Crystal record: Na2Ga2S3Se (R3m)

This crystal was modelled from In2Ga2S3Se (R3m; itself made from GaS by substitution) by replacing In by Na.

How was it computed?
r2SCAN+D3(BJ): meta-GGA DFT (our DFT code), gave the structure
rVV10: plane-wave DFT (our DFT code), relaxed for itself

Computing times, on virtual CPUs of a shared AMD EPYC server
Method | k-points | One run
r2SCAN+D3(BJ) (our DFT code) | 11×11×11 | 3 min on 2 CPUs
r2SCAN+D3(BJ) (VASP) | 11×11×11 | not given
rVV10 (our DFT code) | 11×11×11 | 3.3 min on 1 CPU
r2SCAN (our DFT code) | 11×11×11 | 4.1 min on 1 CPU
HSE06+D3(BJ) (our DFT code) | 6×6×6 | 86 s on 6 CPUs
HISS (our DFT code) | 6×6×6 | 96 s on 6 CPUs
One run is the wall time to compute the 8-atom cell from scratch, at fixed geometry with those k-points, plus any analysis of its bands, orbitals and charges, which differs between methods.

A machine-learned potential finds that this structure, once disturbed, distorts and gains at least 427 meV per atom. The formation energy's elemental references include the S8 molecule. The density of states is a broadened average over interpolated bands, and can be 20% or more from the value at the Fermi level itself.

What does the calculation predict?
Property | r2SCAN+D3(BJ) | rVV10
Formation energy (eV/atom) | −0.328 | −0.324
Volume per atom (Å³) | 25.28 | 26.52
Density of states at E_F (states/eV per atom) | 0.68 | 0.77

It has no band gap in r2SCAN+D3(BJ), and the states at the Fermi level are mainly S p.

Where are the atoms?
data_Na2Ga2S3Se
_symmetry_space_group_name_H-M 'R3m'
_symmetry_Int_Tables_number 160
_cell_length_a 3.789
_cell_length_b 3.789
_cell_length_c 48.792
_cell_angle_alpha 90
_cell_angle_beta 90
_cell_angle_gamma 120
loop_
_atom_site_label
_atom_site_fract_x
_atom_site_fract_y
_atom_site_fract_z
S1 0 0 0.6037
S2 0 0 0.3973
S3 0 0 0.1215
Ga1 0 0 0.5236
Ga2 0 0 0.4735
Se1 0 0 0.8794
Na1 0 0 0.9644
Na2 0 0 0.0367